Tetragonal SrSc2ZrO6 from first principles

SrSc2ZrO6 was derived from BaSc2ZrO6 (I-42m; itself made from LaAlO3 by substitution) by replacing Ba by Sr.

How was it computed?
The geometry is from PBEsol (VASP, 520 eV cutoff) under symmetry constraints. Values from the machine-learned potential SevenNet-l3i5 follow a separate relaxation.

Computing times, on virtual CPUs of a shared server
Method | k-points | One run
PBEsol (VASP) | 6×6×6 | 2.4 min on 1 CPU
SevenNet-l3i5 | n/a | under 1 s on 1 CPU
One run is the wall time to compute the 10-atom cell from scratch, at fixed geometry with those k-points, plus any analysis of its bands, orbitals and charges, which differs between methods.

A machine-learned potential finds that this structure, once disturbed, distorts and gains at least 133 meV per atom.

Where are the atoms?
The crystal is tetragonal (I-42m). Its primitive cell in POSCAR format:
SrSc2ZrO6
1.0
-2.7549 2.7549 4.0504
2.7549 -2.7549 4.0504
2.7549 2.7549 -4.0504
O Sc Zr Sr
6 2 1 1
Direct
0.6311 0.6311 0.6673
0.9638 0.9638 0.3327
0.0362 0.3689 0
0.3689 0.0362 0
0.5 0 0.5
0 0.5 0.5
0.75 0.25 0.5
0.25 0.75 0.5
0 0 0
0.5 0.5 0

Zr has 4 O at 2.09 Å.

What is known of its stability?
At 0 K, SevenNet-l3i5 finds it unstable, with imaginary vibration at the zone centre (down to 249i cm⁻¹).

What does the calculation predict?
Property | Method and value
Band gap (eV) | PBEsol gives 2.83
Formation energy (eV/atom) | PBEsol gives −3.304, SevenNet-l3i5 gives −3.178
Volume per atom (Å³) | PBEsol gives 12.30, SevenNet-l3i5 gives 12.78
Harmonic-mean electron mass (m_e) | PBEsol gives 5.958
Harmonic-mean hole mass (m_e) | PBEsol gives 1.08

In PBEsol the gap is direct; the valence edge is mainly O p; the conduction edge is mainly Zr d and O p.